Relaxed structures: Sc3InS6

In Sc3InS6, one S atom in 24 (site 2 of 2) was replaced by As, Se or Sb. All runs used one cell of 40 atoms, in which the atoms and the lattice relaxed.

As substituting for S (site 2 of 2) in Sc3InS6 (R3), 1 in 24, spin-polarized, relaxed in HSE06:
40
Lattice="6.5146 -3.7632 5.8581 -0.0037 7.4803 5.8327 -6.5554 -3.7826 5.8908" pbc="T T T"
S 2.278 0.129 4.102
S -1.077 -2.101 4.179
S -1.293 1.928 4.154
In -0.035 -0.022 5.186
Sc -0.02 -3.773 5.901
Sc -3.282 1.845 5.887
Sc 3.19 1.787 5.87
S 0.953 1.783 7.016
S 4.257 -3.929 7.09
S -5.602 -1.78 7.085
S 1.008 -1.746 7.06
S -2.034 -0.022 7.086
S 4.453 -0.025 7.127
S -2.265 3.861 7.069
S 1.255 5.609 7.056
S -2.239 -3.883 7.181
Sc 3.25 -1.901 8.289
Sc -3.37 -1.848 8.269
Sc -0.024 3.764 8.273
Sc 0.053 0.055 8.62
S -1.086 -5.914 10.034
S 2.372 -3.666 10.029
As -1.201 -1.859 10.045
S -4.361 -0.243 10.031
S 2.189 -0.229 10.029
S -0.962 1.994 10.003
S 5.544 1.984 9.973
S -4.569 3.766 10.035
S 1.962 3.782 9.988
In 0.05 -3.865 11.101
In -3.279 1.82 11.071
In 3.232 1.847 11.078
Sc 6.486 3.674 11.687
S -2.272 0.062 12.878
S 1.206 1.833 12.945
S 1.025 -2.072 13.014
Sc -0.027 -0.065 14.132
Sc 3.226 1.811 14.549
Sc -0.083 -3.795 14.587
Sc -3.289 1.805 14.554

As substituting for S (site 2 of 2) in Sc3InS6 (R3), 1 in 24, spin-polarized, relaxed in PBEsol:
40
Lattice="6.4629 -3.7377 5.8221 -0.004 7.417 5.7891 -6.5003 -3.7548 5.8526" pbc="T T T"
S 2.276 0.105 4.073
S -1.279 1.933 4.128
S -1.097 -2.1 4.163
In -0.036 -0.027 5.154
Sc -3.257 1.825 5.836
Sc 3.166 1.761 5.818
Sc -0.012 -3.752 5.853
S -5.546 -1.785 7.037
S 1.006 -1.753 7.018
S -2.03 -0.027 7.036
S 0.948 1.793 6.957
S -2.238 3.813 7.017
S 1.234 5.562 7.008
S 4.235 -3.889 7.051
S -2.195 -3.847 7.15
S 4.409 -0.028 7.079
Sc -3.336 -1.837 8.23
Sc -0.027 3.734 8.231
Sc 3.224 -1.893 8.252
Sc 0.059 0.059 8.533
S 5.516 1.944 9.907
S -0.937 1.957 9.932
S 1.955 3.767 9.922
S -1.099 -5.881 9.977
S 2.361 -3.655 9.966
As -1.198 -1.803 9.975
S -4.342 -0.248 9.971
S 2.145 -0.243 9.966
S -4.526 3.754 9.968
In 0.028 -3.823 11.033
In -3.248 1.807 11.006
In 3.208 1.822 11.01
Sc 6.434 3.637 11.603
S -2.231 0.029 12.779
S 1.03 -2.056 12.929
S 1.18 1.807 12.858
Sc -0.021 -0.078 14.056
Sc -3.256 1.773 14.433
Sc 3.197 1.788 14.433
Sc -0.071 -3.78 14.473

As substituting for S (site 2 of 2) in Sc3InS6 (R3), 1 in 24, spin-polarized, relaxed in r2SCAN:
40
Lattice="6.5171 -3.7666 5.8815 -0.0028 7.4828 5.8522 -6.5535 -3.7845 5.9103" pbc="T T T"
S 2.281 0.117 4.119
S -1.081 -2.099 4.19
S -1.284 1.931 4.165
In -0.034 -0.023 5.221
Sc -0.017 -3.778 5.912
Sc -3.282 1.845 5.897
Sc 3.197 1.786 5.882
S 0.964 1.789 7.042
S 4.267 -3.923 7.117
S -5.592 -1.79 7.11
S 1.012 -1.76 7.087
S -2.042 -0.021 7.107
S -2.26 3.853 7.092
S 1.247 5.612 7.08
S -2.233 -3.882 7.199
S 4.451 -0.026 7.152
Sc -3.363 -1.851 8.306
Sc 3.253 -1.906 8.326
Sc -0.023 3.763 8.306
Sc 0.055 0.054 8.647
S -0.961 1.983 10.034
S 5.55 1.974 10.011
S 1.974 3.784 10.02
S -1.091 -5.91 10.07
S 2.365 -3.676 10.064
As -1.199 -1.854 10.071
S -4.363 -0.238 10.064
S 2.186 -0.225 10.061
S -4.559 3.771 10.064
In -3.278 1.822 11.125
In 3.237 1.845 11.132
In 0.04 -3.858 11.161
Sc 6.491 3.676 11.724
S -2.261 0.048 12.924
S 1.201 1.832 12.99
S 1.033 -2.068 13.056
Sc -0.023 -0.066 14.19
Sc -0.074 -3.801 14.637
Sc -3.286 1.803 14.603
Sc 3.23 1.811 14.6

Se substituting for S (site 2 of 2) in Sc3InS6 (R3), 1 in 24, relaxed in HSE06:
40
Lattice="6.5003 -3.7566 5.8575 -0.0049 7.5001 5.8545 -6.5199 -3.7623 5.8755" pbc="T T T"
S 2.299 0.149 4.137
S -1.06 -2.079 4.16
S -1.285 1.931 4.152
In -0.015 -0.008 5.204
Sc -0.011 -3.753 5.882
Sc -3.265 1.871 5.876
Sc 3.218 1.864 5.894
Sc -0.021 7.468 5.852
S -2.257 -3.903 7.092
S 4.25 -3.906 7.085
S -5.544 -1.778 7.103
S 1.007 -1.728 7.063
S -2.018 0.002 7.079
S 4.482 -0.006 7.092
S 0.978 1.779 7.054
S -2.265 3.882 7.081
S 1.233 5.63 7.079
Sc -3.282 -1.876 8.26
Sc 3.248 -1.881 8.274
Sc -0.021 3.773 8.284
Sc 0.032 0.057 8.658
S -1.059 -5.865 10.017
S 2.327 -3.631 10.014
Se -1.232 -1.829 10.04
S -4.3 -0.209 10.016
S 2.208 -0.199 10.008
S -0.949 2.02 10.006
S 5.542 2 9.993
S -4.552 3.792 10.021
S 1.958 3.805 10.009
In 0.04 -3.848 11.131
In -3.26 1.862 11.092
In 3.231 1.871 11.092
S 1.212 1.867 12.945
S 1.021 -2.045 12.982
S -2.28 0.122 12.955
Sc -0.021 -0.027 14.134
Sc -0.031 -3.766 14.589
Sc -3.279 1.862 14.579
Sc 3.223 1.855 14.564

Se substituting for S (site 2 of 2) in Sc3InS6 (R3), 1 in 24, relaxed in PBEsol:
40
Lattice="6.4471 -3.7273 5.8221 -0.0048 7.4438 5.8206 -6.4699 -3.7348 5.8424" pbc="T T T"
S -1.079 -2.071 4.143
S 2.299 0.132 4.114
S -1.271 1.943 4.132
In -0.016 -0.007 5.175
Sc -0.012 -3.726 5.84
Sc 3.189 1.847 5.851
S 4.224 -3.861 7.045
S 1.005 -1.73 7.02
S -2.021 0.002 7.038
S 4.432 -0.005 7.047
S 0.972 1.788 7.007
S -2.241 3.838 7.04
S 1.207 5.588 7.039
S -2.227 -3.859 7.057
S -5.496 -1.79 7.07
Sc -3.256 -1.86 8.229
Sc 3.22 -1.865 8.239
Sc -0.024 3.747 8.253
Sc 0.031 0.06 8.581
S 5.512 1.967 9.935
S -1.077 -5.83 9.963
S 2.325 -3.618 9.956
Se -1.213 -1.786 9.99
S -4.286 -0.214 9.962
S 2.164 -0.205 9.952
S -0.923 1.987 9.95
S -4.513 3.79 9.967
S 1.947 3.804 9.954
In -3.234 1.85 11.033
In 3.203 1.858 11.03
In 0.039 -3.824 11.071
Sc 6.425 3.682 11.632
Sc 3.206 -1.87 11.655
S 1.021 -2.017 12.908
S -2.258 0.104 12.881
S 1.181 1.851 12.87
Sc -0.024 -0.028 14.067
Sc -0.031 -3.739 14.481
Sc -3.255 1.847 14.473
Sc 3.193 1.841 14.456

Se substituting for S (site 2 of 2) in Sc3InS6 (R3), 1 in 24, relaxed in r2SCAN:
40
Lattice="6.5025 -3.7579 5.8806 -0.0038 7.5043 5.8775 -6.5219 -3.7647 5.8978" pbc="T T T"
S -1.066 -2.074 4.173
S 2.298 0.138 4.151
S -1.276 1.936 4.165
In -0.014 -0.008 5.238
Sc -0.011 -3.756 5.897
Sc 3.221 1.864 5.908
S -2.251 -3.896 7.119
S 4.257 -3.898 7.113
S -5.539 -1.787 7.129
S 1.012 -1.738 7.09
S -2.029 0.003 7.106
S 4.473 -0.006 7.121
S 0.986 1.785 7.085
S -2.26 3.875 7.11
S 1.224 5.633 7.108
Sc -3.281 -1.877 8.299
Sc 3.248 -1.882 8.313
Sc -0.021 3.774 8.322
Sc 0.031 0.054 8.687
S 2.204 -0.19 10.044
S -0.95 2.012 10.042
S 5.544 1.992 10.031
S 1.969 3.811 10.044
S -1.066 -5.86 10.055
S 2.324 -3.642 10.051
Se -1.224 -1.828 10.075
S -4.308 -0.201 10.052
S -4.543 3.798 10.057
In -3.26 1.864 11.149
In 3.234 1.874 11.149
In 0.038 -3.848 11.187
Sc 6.483 3.715 11.749
Sc 3.237 -1.886 11.772
S 1.027 -2.037 13.033
S -2.275 0.112 13.007
S 1.204 1.869 12.996
Sc -0.02 -0.025 14.196
Sc -0.03 -3.768 14.639
Sc -3.278 1.863 14.629
Sc 3.226 1.857 14.615

Sb substituting for S (site 2 of 2) in Sc3InS6 (R3), 1 in 24, spin-polarized, relaxed in HSE06:
40
Lattice="6.5208 -3.7562 5.83 -0.0155 7.5199 5.8516 -6.6224 -3.7971 5.916" pbc="T T T"
S 2.254 0.161 4.097
S -1.118 -2.106 4.198
S -1.316 1.956 4.169
In -0.075 -0.016 5.156
Sc -0.061 7.427 5.841
Sc -0.057 -3.767 5.923
Sc 3.113 1.81 5.92
Sc -3.321 1.863 5.927
S 0.866 1.888 6.981
S 4.24 -3.933 7.065
S -5.704 -1.81 7.109
S 0.979 -1.705 7.054
S -2.068 -0.011 7.118
S 4.408 0.009 7.145
S -2.301 3.892 7.089
S 1.234 5.64 7.073
S -2.288 -3.882 7.212
Sc 3.243 -1.87 8.268
Sc -3.452 -1.84 8.268
Sc -0.064 3.83 8.313
Sc 0.074 0.165 8.581
S -1.164 -6.003 10.018
S 2.443 -3.678 10.025
S -4.422 -0.231 10.036
S 2.172 -0.196 10.031
S -0.997 2.043 10.028
S 5.535 1.997 9.952
S 1.927 3.832 10.018
S -4.635 3.791 10.087
Sb -1.151 -1.82 10.181
In 0.137 -4.054 10.989
In -3.328 1.83 11.08
In 3.216 1.886 11.069
S -2.374 0.099 12.915
S 0.993 -2.049 13.029
S 1.15 1.862 12.967
Sc -0.081 -0.067 14.129
Sc 3.186 1.83 14.535
Sc -0.17 -3.771 14.567
Sc -3.389 1.847 14.587

Sb substituting for S (site 2 of 2) in Sc3InS6 (R3), 1 in 24, spin-polarized, relaxed in PBEsol:
40
Lattice="6.4736 -3.7313 5.7889 -0.0165 7.4562 5.8027 -6.5661 -3.7659 5.869" pbc="T T T"
S 2.254 0.138 4.065
S -1.303 1.967 4.136
S -1.145 -2.104 4.184
In -0.079 -0.02 5.116
Sc -0.046 -3.744 5.872
Sc -3.293 1.844 5.865
Sc 3.079 1.777 5.866
S 0.848 1.912 6.898
S 4.221 -3.891 7.021
S 0.978 -1.708 7.01
S -2.276 3.846 7.031
S 1.216 5.591 7.016
S -5.642 -1.83 7.065
S -2.057 -0.013 7.063
S 4.391 0.002 7.067
S -2.242 -3.848 7.171
Sc 3.224 -1.858 8.214
Sc -3.412 -1.826 8.222
Sc -0.071 3.805 8.266
Sc 0.091 0.181 8.481
S -1.179 -5.969 9.948
S 5.511 1.95 9.875
S -0.968 2.006 9.947
S 1.919 3.819 9.944
S 2.438 -3.659 9.951
S -4.388 -0.227 9.96
S 2.136 -0.206 9.951
S -4.598 3.78 10.003
Sb -1.13 -1.758 10.11
In 0.12 -4.019 10.928
In -3.293 1.831 11.013
In 3.195 1.864 10.992
Sc 6.409 3.631 11.573
S -2.335 0.06 12.806
S 0.991 -2.037 12.91
S 1.127 1.832 12.861
Sc -0.076 -0.082 14.035
Sc -0.144 -3.757 14.44
Sc 3.156 1.809 14.407
Sc -3.356 1.815 14.453

Sb substituting for S (site 2 of 2) in Sc3InS6 (R3), 1 in 24, spin-polarized, relaxed in r2SCAN:
40
Lattice="6.5285 -3.7641 5.8599 -0.0121 7.5165 5.8653 -6.6198 -3.8032 5.936" pbc="T T T"
S 2.261 0.144 4.114
S -1.124 -2.107 4.212
S -1.306 1.955 4.177
In -0.071 -0.021 5.189
Sc -0.051 -3.777 5.936
Sc 3.126 1.801 5.931
Sc -3.318 1.858 5.933
S 0.883 1.888 7.003
S 4.253 -3.933 7.098
S -5.692 -1.834 7.141
S 0.991 -1.724 7.08
S -2.071 -0.015 7.136
S -2.295 3.879 7.108
S 1.231 5.638 7.094
S -2.281 -3.89 7.228
S 4.419 -0.001 7.169
Sc 3.252 -1.881 8.308
Sc -3.442 -1.846 8.304
Sc -0.061 3.824 8.341
Sc 0.084 0.162 8.604
S 5.543 1.979 9.991
S 1.943 3.825 10.044
S -1.166 -6 10.063
S 2.436 -3.692 10.065
S -4.42 -0.232 10.071
S 2.174 -0.2 10.065
S -0.992 2.024 10.055
S -4.625 3.788 10.109
Sb -1.144 -1.832 10.189
In 0.132 -4.052 11.081
In -3.322 1.83 11.137
In 3.222 1.877 11.126
Sc 6.47 3.662 11.706
S -2.354 0.07 12.957
S 1.15 1.851 13.01
S 1.01 -2.063 13.079
Sc -0.071 -0.079 14.189
Sc -0.152 -3.791 14.629
Sc -3.377 1.828 14.633
Sc 3.194 1.819 14.59
